Relaxed structures: TiTaSi

Films of TiTaSi were cut with (100) or (101) faces. Each has the bulk's composition, and bare surfaces. Indices refer to the conventional cell of the ordered crystal (P4/nmm). The in-plane lattice was held at the bulk's, and all atoms relaxed.

TiTaSi (P4/nmm), relaxed in r2SCAN:
{"group": "P4/nmm", "origin": 2, "cell": {"a": 3.591, "c": 7.215}, "sites": [["Si", "2c", 0.25, 0.25, 0.2643], ["Ta", "2c", 0.25, 0.25, 0.6306], ["Ti", "2a", 0.25, 0.75, 0]]}

TiTaSi (P4/nmm), relaxed in PBEsol:
{"group": "P4/nmm", "origin": 2, "cell": {"a": 3.568, "c": 7.189}, "sites": [["Si", "2c", 0.25, 0.25, 0.2639], ["Ta", "2c", 0.25, 0.25, 0.6304], ["Ti", "2a", 0.25, 0.75, 0]]}

The (100) surface of TiTaSi (P4/nmm), 10.7 Å film, relaxed in r2SCAN:
18
Lattice="3.5912 0 0 0 7.2147 0 0 0 21.9205" pbc="T T F"
Ti 1.796 6.979 6.241
Si 0 1.887 6.392
Ta 0 4.46 6.724
Ti 0 7.192 8.149
Ta 1.796 2.667 8.241
Si 1.796 5.33 8.291
Si 0 1.887 10.037
Ti 1.796 0.003 10.059
Ta 0 4.547 10.098
Ta 1.796 2.668 11.822
Si 1.796 5.328 11.883
Ti 0 7.212 11.861
Si 0 1.884 13.63
Ta 0 4.548 13.68
Ti 1.796 0.023 13.771
Ta 1.796 2.755 15.197
Si 1.796 5.328 15.528
Ti 0 0.235 15.679

The (100) surface of TiTaSi (P4/nmm), 10.7 Å film, relaxed in PBEsol:
18
Lattice="3.5682 0 0 0 7.1889 0 0 0 21.9205" pbc="T T F"
Ti 1.784 6.949 6.278
Si 0 1.866 6.417
Ta 0 4.444 6.751
Ti 0 7.164 8.172
Ta 1.784 2.659 8.26
Si 1.784 5.314 8.311
Si 0 1.878 10.041
Ti 1.784 0.003 10.065
Ta 0 4.53 10.102
Ta 1.784 2.659 11.819
Si 1.784 5.311 11.879
Ti 0 7.186 11.855
Si 0 1.875 13.61
Ti 1.784 0.025 13.749
Ta 0 4.53 13.661
Ta 1.784 2.745 15.17
Si 1.784 5.323 15.504
Ti 0 0.24 15.642

The (101) surface of TiTaSi (P4/nmm), 9.6 Å film, relaxed in r2SCAN:
18
Lattice="8.0591 0 0 0 3.5912 0 0 0 21.8241" pbc="T T F"
Ti 6.841 0 6.673
Ta 1.729 0 6.908
Si 4.178 0 7.455
Si 0.18 1.796 7.76
Ti 5.833 1.796 8.441
Ta 2.604 1.796 8.893
Ta 8.036 0 9.709
Ti 4.902 0 10.052
Si 2.379 0 10.877
Si 6.571 1.796 10.947
Ti 4.048 1.796 11.772
Ta 0.914 1.796 12.115
Ta 6.346 0 12.931
Ti 3.116 0 13.383
Si 0.711 0 14.064
Si 4.772 1.796 14.369
Ta 7.221 1.796 14.916
Ti 2.109 1.796 15.151

The (101) surface of TiTaSi (P4/nmm), 9.6 Å film, relaxed in PBEsol:
18
Lattice="8.0257 0 0 0 3.5682 0 0 0 21.8241" pbc="T T F"
Ti 6.794 0 6.708
Ta 1.71 0 6.922
Si 4.155 0 7.467
Si 0.166 1.784 7.785
Ti 5.797 1.784 8.456
Ta 2.585 1.784 8.907
Ta 8.008 0 9.716
Ti 4.876 0 10.056
Si 2.373 0 10.879
Si 6.539 1.784 10.945
Ti 4.037 1.784 11.768
Ta 0.905 1.784 12.109
Ta 6.328 0 12.917
Ti 3.116 0 13.368
Si 0.72 0 14.039
Si 4.758 1.784 14.357
Ta 7.202 1.784 14.902
Ti 2.119 1.784 15.116
